Relaxed structures: RhCo

The amount of Ni in RhCo was varied, by putting it in place of one Co atom (site 6 of 7) in cells of 42 and 14 atoms. In each cell the atoms and the lattice relaxed.

Ni substituting for Co (site 6 of 7) in RhCo (P3m1), 4.76% Ni, spin-polarized, relaxed in r2SCAN:
{"group": "P31m", "cell": {"a": 4.559, "c": 29.133}, "sites": [["Co", "1a", 0, 0, 0.5381], ["Co", "2b", "1/3", "2/3", 0.5384], ["Co", "2b", "1/3", "2/3", 0.6708], ["Co", "3c", 0, 0.6632, 0.6042], ["Co", "3c", 0, 0.6645, 0.7364], ["Co", "3c", 0, 0.666, 0.4729], ["Co", "3c", 0, 0.6667, 0.1854], ["Co", "3c", 0, 0.6667, 0.3294], ["Ni", "1a", 0, 0, 0.6704], ["Rh", "1a", 0, 0, 0.1149], ["Rh", "1a", 0, 0, 0.2576], ["Rh", "1a", 0, 0, 0.4006], ["Rh", "1a", 0, 0, 0.8074], ["Rh", "1a", 0, 0, 0.9609], ["Rh", "2b", "1/3", "2/3", 0.1149], ["Rh", "2b", "1/3", "2/3", 0.2575], ["Rh", "2b", "1/3", "2/3", 0.4005], ["Rh", "2b", "1/3", "2/3", 0.8069], ["Rh", "2b", "1/3", "2/3", 0.961], ["Rh", "3c", 0, 0.6664, 0.8847], ["Rh", "3c", 0, 0.6667, 0.0373]]}

Ni substituting for Co (site 6 of 7) in RhCo (P3m1), 4.76% Ni, spin-polarized, relaxed in PBEsol:
{"group": "P31m", "cell": {"a": 4.525, "c": 28.931}, "sites": [["Co", "1a", 0, 0, 0.5381], ["Co", "2b", "1/3", "2/3", 0.5385], ["Co", "2b", "1/3", "2/3", 0.6708], ["Co", "3c", 0, 0.6646, 0.7366], ["Co", "3c", 0, 0.666, 0.6044], ["Co", "3c", 0, 0.6665, 0.4724], ["Co", "3c", 0, 0.6666, 0.1854], ["Co", "3c", 0, 0.6667, 0.3289], ["Ni", "1a", 0, 0, 0.6709], ["Rh", "1a", 0, 0, 0.1148], ["Rh", "1a", 0, 0, 0.257], ["Rh", "1a", 0, 0, 0.4003], ["Rh", "1a", 0, 0, 0.8076], ["Rh", "1a", 0, 0, 0.9611], ["Rh", "2b", "1/3", "2/3", 0.1148], ["Rh", "2b", "1/3", "2/3", 0.2571], ["Rh", "2b", "1/3", "2/3", 0.4004], ["Rh", "2b", "1/3", "2/3", 0.8075], ["Rh", "2b", "1/3", "2/3", 0.9611], ["Rh", "3c", 0, 0.6666, 0.8845], ["Rh", "3c", 0, 0.6667, 0.0377]]}

Ni substituting for Co (site 6 of 7) in RhCo (P3m1), 14.3% Ni, spin-polarized, relaxed in r2SCAN:
14
Lattice="2.631 0 0 -1.3155 2.2785 0 0 0 29.1761" pbc="T T T"
Rh 0 1.519 1.095
Rh 1.315 0.759 3.362
Co 0 1.519 5.414
Rh 1.315 0.759 7.516
Co 0 1.519 9.608
Rh 1.315 0.759 11.681
Co 0 1.519 13.788
Co 1.315 0.759 15.701
Co 0 1.519 17.605
Ni 1.315 0.759 19.559
Co 0 1.519 21.502
Rh 1.315 0.759 23.547
Rh 0 1.519 25.812
Rh 1.315 0.759 28.043

Ni substituting for Co (site 6 of 7) in RhCo (P3m1), 14.3% Ni, spin-polarized, relaxed in PBEsol:
14
Lattice="2.6126 0 0 -1.3063 2.2625 0 0 0 28.9411" pbc="T T T"
Rh 0 1.508 1.097
Rh 1.306 0.754 3.326
Co 0 1.508 5.369
Rh 1.306 0.754 7.44
Co 0 1.508 9.52
Rh 1.306 0.754 11.587
Co 0 1.508 13.667
Co 1.306 0.754 15.58
Co 0 1.508 17.48
Ni 1.306 0.754 19.409
Co 0 1.508 21.327
Rh 1.306 0.754 23.37
Rh 0 1.508 25.599
Rh 1.306 0.754 27.817

Ni substituting for Co (site 6 of 7) in RhCo (P3m1), 14.3% Ni, spin-polarized, relaxed in HSE06 (doubtful):
14
Lattice="2.7157 0 0 -1.3578 2.3519 0 0 0 29.1377" pbc="T T T"
Rh 0 1.568 1.082
Rh 1.358 0.784 3.264
Co 0 1.568 5.379
Rh 1.358 0.784 7.435
Co 0 1.568 9.539
Rh 1.358 0.784 11.602
Co 0 1.568 13.711
Co 1.358 0.784 15.696
Co 0 1.568 17.615
Ni 1.358 0.784 19.593
Co 0 1.568 21.577
Rh 1.358 0.784 23.632
Rh 0 1.568 25.811
Rh 1.358 0.784 28.027
